Relaxed structures: PoSe2

A uniaxial stress strained PoSe2 along [1-100]. Positive strain is tensile. The atoms and the rest of the lattice relaxed, so that the only stress is the imposed one.

PoSe2 (R-3m), relaxed in r2SCAN+rVV10 (VASP):
{"group": "R-3m", "cell": {"a": 4.053, "c": 37.319}, "sites": [["Po", "3a", 0, 0, 0], ["Po", "3b", 0, 0, 0.5], ["Se", "6c", 0, 0, 0.1214], ["Se", "6c", 0, 0, 0.2881]]}

PoSe2 (R-3m), relaxed in LDA (SIESTA):
{"group": "R-3m", "cell": {"a": 4.037, "c": 34.725}, "sites": [["Po", "3a", 0, 0, 0], ["Po", "3b", 0, 0, 0.5], ["Se", "6c", 0, 0, 0.1166], ["Se", "6c", 0, 0, 0.2834]]}

PoSe2 (R-3m), +1% uniaxial strain along [1-100], relaxed in r2SCAN+rVV10 (VASP):
{"group": "C2/m", "cell": {"a": 7.09, "b": 4.046, "c": 12.629, "beta": 101.05}, "sites": [["Po", "2a", 0, 0, 0], ["Po", "2d", 0, 0.5, 0.5], ["Se", "4i", 0.1217, 0, 0.3643], ["Se", "4i", 0.2143, 0.5, 0.1354]]}

PoSe2 (R-3m), +1% uniaxial strain along [1-100], relaxed in rev-vdW-DF2 (VASP):
{"group": "C2/m", "cell": {"a": 7.129, "b": 4.067, "c": 12.408, "beta": 101.37}, "sites": [["Po", "2a", 0, 0, 0], ["Po", "2d", 0, 0.5, 0.5], ["Se", "4i", 0.1201, 0, 0.3599], ["Se", "4i", 0.216, 0.5, 0.1399]]}

PoSe2 (R-3m), +1% uniaxial strain along [1-100], relaxed in LDA (SIESTA):
{"group": "C2/m", "cell": {"a": 7.062, "b": 4.025, "c": 11.782, "beta": 101.78}, "sites": [["Po", "2a", 0, 0, 0], ["Po", "2d", 0, 0.5, 0.5], ["Se", "4i", 0.1172, 0, 0.35], ["Se", "4i", 0.2193, 0.5, 0.1497]]}

PoSe2 (R-3m), +2% uniaxial strain along [1-100], relaxed in r2SCAN+rVV10 (VASP):
{"group": "C2/m", "cell": {"a": 7.161, "b": 4.035, "c": 12.6, "beta": 101.42}, "sites": [["Po", "2a", 0, 0, 0], ["Po", "2d", 0, 0.5, 0.5], ["Se", "4i", 0.1223, 0, 0.3645], ["Se", "4i", 0.2167, 0.5, 0.1355]]}

PoSe2 (R-3m), +2% uniaxial strain along [1-100], relaxed in rev-vdW-DF2 (VASP):
{"group": "C2/m", "cell": {"a": 7.2, "b": 4.056, "c": 12.375, "beta": 101.75}, "sites": [["Po", "2a", 0, 0, 0], ["Po", "2d", 0, 0.5, 0.5], ["Se", "4i", 0.1205, 0, 0.36], ["Se", "4i", 0.2185, 0.5, 0.1399]]}

PoSe2 (R-3m), +2% uniaxial strain along [1-100], relaxed in LDA (SIESTA):
{"group": "C2/m", "cell": {"a": 7.132, "b": 4.015, "c": 11.751, "beta": 102.18}, "sites": [["Po", "2a", 0, 0, 0], ["Po", "2d", 0, 0.5, 0.5], ["Se", "4i", 0.1176, 0, 0.3501], ["Se", "4i", 0.2218, 0.5, 0.1496]]}

PoSe2 (R-3m), +3% uniaxial strain along [1-100], relaxed in r2SCAN+rVV10 (VASP):
{"group": "C2/m", "cell": {"a": 7.231, "b": 4.027, "c": 12.555, "beta": 101.82}, "sites": [["Po", "2a", 0, 0, 0], ["Po", "2d", 0, 0.5, 0.5], ["Se", "4i", 0.1225, 0, 0.3644], ["Se", "4i", 0.219, 0.5, 0.1356]]}

PoSe2 (R-3m), +3% uniaxial strain along [1-100], relaxed in rev-vdW-DF2 (VASP):
{"group": "C2/m", "cell": {"a": 7.27, "b": 4.049, "c": 12.332, "beta": 102.12}, "sites": [["Po", "2a", 0, 0, 0], ["Po", "2d", 0, 0.5, 0.5], ["Se", "4i", 0.1209, 0, 0.36], ["Se", "4i", 0.2206, 0.5, 0.14]]}

PoSe2 (R-3m), +3% uniaxial strain along [1-100], relaxed in LDA (SIESTA):
{"group": "C2/m", "cell": {"a": 7.202, "b": 4.006, "c": 11.714, "beta": 102.55}, "sites": [["Po", "2a", 0, 0, 0], ["Po", "2d", 0, 0.5, 0.5], ["Se", "4i", 0.1181, 0, 0.3501], ["Se", "4i", 0.2241, 0.5, 0.1496]]}

PoSe2 (R-3m), +3% uniaxial strain along [1-100], other dimensions held, relaxed in r2SCAN+rVV10 (VASP):
{"group": "C2/m", "cell": {"a": 7.231, "b": 4.053, "c": 12.684, "beta": 100.95}, "sites": [["Po", "2a", 0, 0, 0], ["Po", "2d", 0, 0.5, 0.5], ["Se", "4i", 0.1254, 0, 0.3664], ["Se", "4i", 0.2146, 0.5, 0.1335]]}

PoSe2 (R-3m), +3% uniaxial strain along [1-100], other dimensions held, relaxed in rev-vdW-DF2 (VASP):
{"group": "C2/m", "cell": {"a": 7.27, "b": 4.075, "c": 12.451, "beta": 101.22}, "sites": [["Po", "2a", 0, 0, 0], ["Po", "2d", 0, 0.5, 0.5], ["Se", "4i", 0.1236, 0, 0.3619], ["Se", "4i", 0.2162, 0.5, 0.1378]]}

PoSe2 (R-3m), +3% uniaxial strain along [1-100], other dimensions held, relaxed in LDA (SIESTA):
{"group": "C2/m", "cell": {"a": 7.202, "b": 4.037, "c": 11.822, "beta": 101.72}, "sites": [["Po", "2a", 0, 0, 0], ["Po", "2d", 0, 0.5, 0.5], ["Se", "4i", 0.1206, 0, 0.352], ["Se", "4i", 0.2197, 0.5, 0.1476]]}
